Crystal record: CuAlO2 (P4/mmm)

This crystal was modelled from CuGaO2 (P4mm; itself made from SnO by substitution) by replacing Ga by Al.

Method
We optimised the atoms and lattice with plane-wave PBE+D3(BJ) in VASP, keeping the symmetry. We then ran r2SCAN+D3(BJ) (GPAW) on the result.

Computing times, on virtual CPUs of a shared server
Method | k-points | One run
PBE+D3(BJ) (VASP) | 9×9×11 | not given
r2SCAN+D3(BJ) (GPAW) | 9×9×11 | 2.8 min on 2 CPUs
One run is the wall time to compute the 4-atom cell from scratch, at fixed geometry with those k-points, plus any analysis of its bands, orbitals and charges, which differs between methods.

An atom moved by 0.9 Å as the cell relaxed, so its bonds may not be those that it was built with. A machine-learned potential finds that this structure, once disturbed, distorts and gains at least 394 meV per atom. The density of states is a broadened average over interpolated bands, and can be 20% or more from the value at the Fermi level itself. The orbitals' densities at the program's own Fermi level add up to more than the PBE+D3(BJ) density of states. Two such values in three are over 10% too low, and some by half. The Fermi velocity is from interpolated bands, which at times puts it 10 to 20% too low. A review of the runs doubts the density of states and mean Fermi velocity, as the average over energy may be centred away from the program's own Fermi level.

Properties
Property | PBE+D3(BJ) | r2SCAN+D3(BJ)
Formation energy (eV/atom) | −1.332 | n/a
Volume per atom (Å³) | 10.49 | n/a
Density of states at E_F (states/eV per atom) | 0.26 | 0.19
Mean Fermi velocity (10⁵ m/s) | 1.8 | 1.8

It has no band gap in PBE+D3(BJ), and the states at the Fermi level are mainly Cu d and O p.

Experiment
A sample of this composition has been made, with a cell that fits R-3m (Kang et al., 2024).

Structure
The crystal is tetragonal (P4/mmm). Its primitive cell in extended XYZ format, in Å:
4
Lattice="3.6102 0 0 0 3.6102 0 0 0 3.2201" pbc="T T T"
O 1.805 0 0.403
O 0 1.805 0.403
Cu 1.805 1.805 2.013
Al 0 0 0.403